Trigonal CrPt3Si4 from first principles

CrPt3Si4 was modelled from CrCo3Si4 (R3; itself made from CoSi by substitution) by replacing Co by Pt.

The geometry is from PBEsol (420 eV cutoff) under symmetry constraints. Values from the machine-learned potential PET-OMat-S follow a separate relaxation.

Computing times, on virtual CPUs of a shared Intel Xeon (Granite Rapids) server
Method | k-points | One run
PBEsol | 8×8×8 | 1.7 min on 1 CPU
r2SCAN | 8×8×8 | 4 min on 1 CPU
HSE06 | 4×4×4 | 2.3 min on 2 CPUs
PET-OMat-S | n/a | under 1 s on 1 CPU
One run is the wall time to compute the 8-atom cell from scratch, at fixed geometry with those k-points, plus any analysis of its bands, orbitals and charges, which differs between methods.

The properties listed below are for a state with no moment on Cr.

The crystal is trigonal (R3). Its primitive cell in fractional coordinates:
a, b, c = 4.765, 4.765, 4.765 Å; α, β, γ = 91.51°, 91.51°, 91.51°
Si 0.6806 0.8292 0.3533
Si 0.3533 0.6806 0.8292
Si 0.8292 0.3533 0.6806
Si 0.145 0.145 0.145
Cr 0.8468 0.8468 0.8468
Pt 0.3189 0.1756 0.6506
Pt 0.6506 0.3189 0.1756
Pt 0.1756 0.6506 0.3189

Method | Formation energy (eV/atom) | Volume per atom (Å³) | Bulk modulus (GPa)
PBEsol | −0.471 | 13.51 | n/a
PET-OMat-S | −0.408 | 13.85 | 187

It has no band gap in PBEsol.

At 0 K, PET-OMat-S finds no imaginary vibration in a supercell of 64 atoms.